Mo3WS6 (Pm)

Mo3WS6 was derived from Mo2S3 (P21/m) by replacing 25% of the Mo by W in an ordered pattern.

VASP relaxed the cell in r2SCAN, with PBE PAW potentials (S, Mo_sv, W_sv), a 450 eV cutoff, Gaussian smearing of 0.1 eV. A copy was also relaxed with PBEsol (VASP) and the machine-learned potential SevenNet-l3i5.

Computing times, on virtual CPUs of a shared Intel Xeon server
Method | k-points | One run
r2SCAN (VASP) | 6×11×4 | 5.5 min on 2 CPUs
PBEsol (VASP) | 6×11×4 | 5.1 min on 1 CPU
SevenNet-l3i5 | n/a | under 1 s on 1 CPU
One run is the wall time to compute the 10-atom cell from scratch, at fixed geometry with those k-points, plus any analysis of its bands, orbitals and charges, which differs between methods.

The formation energy's elemental references include the S8 molecule. The density of states is a broadened average over interpolated bands, and can be 20% or more from the value at the Fermi level itself.

{"space_group": "Pm (No. 6)", "abc_angstrom": [6.157, 3.219, 8.645], "angles": [90, 102.72, 90], "sites": [["S", "1b", 0.5001, 0.5, 0.3041], ["S", "1a", 0.4995, 0, 0.6963], ["S", "1b", 0.7245, 0.5, 0.0166], ["S", "1a", 0.2764, 0, 0.9861], ["S", "1b", 0.9711, 0.5, 0.6567], ["S", "1a", 0.0283, 0, 0.3373], ["W", "1b", 0.1064, 0.5, 0.1211], ["Mo", "1a", 0.8918, 0, 0.8807], ["Mo", "1b", 0.3164, 0.5, 0.5137], ["Mo", "1a", 0.6854, 0, 0.4874]]}

At 0 K, SevenNet-l3i5 finds no imaginary vibration in a supercell of 80 atoms. Its r2SCAN energy of mixing from Mo2S3 and W2S3 in the P21/m structure is −11 meV/atom.

Formation energy (eV/atom): r2SCAN gives −0.779, PBEsol gives −0.778, SevenNet-l3i5 gives −0.674
Volume per atom (Å³): r2SCAN gives 16.71, PBEsol gives 15.95, SevenNet-l3i5 gives 16.77
Bulk modulus (GPa): SevenNet-l3i5 gives 94
Density of states within 0.4 eV of E_F (states/eV per atom): r2SCAN gives 0.36, PBEsol gives 0.39

It has no band gap in r2SCAN, and the states at the Fermi level are mainly Mo d. The tight-binding model GFN1-xTB disagrees on the volume per atom, giving 18.11 Å³.